Relaxed structures: TiO2

Biaxial strain was applied to TiO2 in the (100) plane. Positive strain is tensile. The atoms and the rest of the lattice relaxed, so that the only stress is the imposed one.

TiO2 (P42/mnm), relaxed in optB86b-vdW (VASP):
{"group": "P4_2/mnm", "cell": {"a": 4.616, "c": 2.961}, "sites": [["O", "4g", 0.1959, 0.8041, 0], ["Ti", "2b", 0, 0, 0.5]]}

TiO2 (P42/mnm), -3% biaxial strain in the (100) plane, relaxed in PBE (our DFT code):
{"group": "Pnnm", "cell": {"a": 4.504, "b": 4.81, "c": 2.875}, "sites": [["O", "4g", 0.2111, 0.818, 0], ["Ti", "2b", 0, 0, 0.5]]}

TiO2 (P42/mnm), -3% biaxial strain in the (100) plane, relaxed in optB86b-vdW (VASP):
{"group": "Pnnm", "cell": {"a": 4.478, "b": 4.786, "c": 2.872}, "sites": [["O", "4g", 0.2161, 0.8205, 0], ["Ti", "2b", 0, 0, 0.5]]}

TiO2 (P42/mnm), -3% biaxial strain in the (100) plane, relaxed in r2SCAN (our DFT code):
{"group": "Pnnm", "cell": {"a": 4.459, "b": 4.762, "c": 2.865}, "sites": [["O", "4g", 0.2132, 0.819, 0], ["Ti", "2b", 0, 0, 0.5]]}

TiO2 (P42/mnm), -3% biaxial strain in the (100) plane, relaxed in LDA (SIESTA):
{"group": "Pnnm", "cell": {"a": 4.418, "b": 4.726, "c": 2.84}, "sites": [["O", "4g", 0.2181, 0.8221, 0], ["Ti", "2b", 0, 0, 0.5]]}

TiO2 (P42/mnm), -1.5% biaxial strain in the (100) plane, relaxed in PBE (our DFT code):
{"group": "Pnnm", "cell": {"a": 4.574, "b": 4.729, "c": 2.919}, "sites": [["O", "4g", 0.2026, 0.8116, 0], ["Ti", "2b", 0, 0, 0.5]]}

TiO2 (P42/mnm), -1.5% biaxial strain in the (100) plane, relaxed in optB86b-vdW (VASP):
{"group": "Pnnm", "cell": {"a": 4.547, "b": 4.705, "c": 2.916}, "sites": [["O", "4g", 0.2061, 0.8129, 0], ["Ti", "2b", 0, 0, 0.5]]}

TiO2 (P42/mnm), -1.5% biaxial strain in the (100) plane, relaxed in r2SCAN (our DFT code):
{"group": "Pnnm", "cell": {"a": 4.528, "b": 4.682, "c": 2.909}, "sites": [["O", "4g", 0.204, 0.8119, 0], ["Ti", "2b", 0, 0, 0.5]]}

TiO2 (P42/mnm), -1.5% biaxial strain in the (100) plane, relaxed in LDA (SIESTA):
{"group": "Pnnm", "cell": {"a": 4.486, "b": 4.646, "c": 2.884}, "sites": [["O", "4g", 0.2077, 0.8143, 0], ["Ti", "2b", 0, 0, 0.5]]}

TiO2 (P42/mnm), +1.5% biaxial strain in the (100) plane, relaxed in PBE (our DFT code):
{"group": "Pnnm", "cell": {"a": 4.559, "b": 4.713, "c": 3.008}, "sites": [["O", "4g", 0.2, 0.8109, 0], ["Ti", "2b", 0, 0, 0.5]]}

TiO2 (P42/mnm), +1.5% biaxial strain in the (100) plane, relaxed in optB86b-vdW (VASP):
{"group": "Pnnm", "cell": {"a": 4.527, "b": 4.686, "c": 3.005}, "sites": [["O", "4g", 0.2029, 0.8118, 0], ["Ti", "2b", 0, 0, 0.5]]}

TiO2 (P42/mnm), +1.5% biaxial strain in the (100) plane, relaxed in r2SCAN (our DFT code):
{"group": "Pnnm", "cell": {"a": 4.512, "b": 4.666, "c": 2.998}, "sites": [["O", "4g", 0.2011, 0.8109, 0], ["Ti", "2b", 0, 0, 0.5]]}

TiO2 (P42/mnm), +1.5% biaxial strain in the (100) plane, relaxed in LDA (SIESTA):
{"group": "Pnnm", "cell": {"a": 4.46, "b": 4.623, "c": 2.972}, "sites": [["O", "4g", 0.2043, 0.8131, 0], ["Ti", "2b", 0, 0, 0.5]]}

TiO2 (P42/mnm), +3% biaxial strain in the (100) plane, relaxed in PBE (our DFT code):
{"group": "Pnnm", "cell": {"a": 4.48, "b": 4.783, "c": 3.053}, "sites": [["O", "4g", 0.2034, 0.8146, 0], ["Ti", "2b", 0, 0, 0.5]]}

TiO2 (P42/mnm), +3% biaxial strain in the (100) plane, relaxed in optB86b-vdW (VASP):
{"group": "Pnnm", "cell": {"a": 4.444, "b": 4.755, "c": 3.05}, "sites": [["O", "4g", 0.2069, 0.816, 0], ["Ti", "2b", 0, 0, 0.5]]}

TiO2 (P42/mnm), +3% biaxial strain in the (100) plane, relaxed in r2SCAN (our DFT code):
{"group": "Pnnm", "cell": {"a": 4.433, "b": 4.735, "c": 3.042}, "sites": [["O", "4g", 0.2046, 0.8147, 0], ["Ti", "2b", 0, 0, 0.5]]}

TiO2 (P42/mnm), +3% biaxial strain in the (100) plane, relaxed in LDA (SIESTA):
{"group": "Pnnm", "cell": {"a": 4.374, "b": 4.691, "c": 3.016}, "sites": [["O", "4g", 0.2087, 0.8177, 0], ["Ti", "2b", 0, 0, 0.5]]}

TiO2 (P42/mnm), +3% biaxial strain in the (100) plane, other dimensions held, relaxed in PBE (our DFT code):
{"group": "Pnnm", "cell": {"a": 4.643, "b": 4.783, "c": 3.053}, "sites": [["O", "4g", 0.1958, 0.8109, 0], ["Ti", "2b", 0, 0, 0.5]]}

TiO2 (P42/mnm), +3% biaxial strain in the (100) plane, other dimensions held, relaxed in optB86b-vdW (VASP):
{"group": "Pnnm", "cell": {"a": 4.616, "b": 4.755, "c": 3.05}, "sites": [["O", "4g", 0.1977, 0.8103, 0], ["Ti", "2b", 0, 0, 0.5]]}

TiO2 (P42/mnm), +3% biaxial strain in the (100) plane, other dimensions held, relaxed in r2SCAN (our DFT code):
{"group": "Pnnm", "cell": {"a": 4.597, "b": 4.735, "c": 3.042}, "sites": [["O", "4g", 0.1967, 0.8103, 0], ["Ti", "2b", 0, 0, 0.5]]}

TiO2 (P42/mnm), +3% biaxial strain in the (100) plane, other dimensions held, relaxed in LDA (SIESTA):
{"group": "Pnnm", "cell": {"a": 4.555, "b": 4.691, "c": 3.016}, "sites": [["O", "4g", 0.1979, 0.8105, 0], ["Ti", "2b", 0, 0, 0.5]]}
